Relaxed structures: PbCdS2

In PbCdS2, every Cd atom was replaced by Zn or Hg. Each began in the structure of PbCdS2, and the atoms and the lattice relaxed within its symmetry.

PbHgS2 (R3m), held on the lattice of PbCdS2, relaxed in LDA (VASP):
{"group": "R3m", "cell": {"a": 4.119, "c": 23.097}, "sites": [["Hg", "3a", 0, 0, 0.0002], ["Pb", "3a", 0, 0, 0.5032], ["S", "3a", 0, 0, 0.1122], ["S", "3a", 0, 0, 0.6344]]}
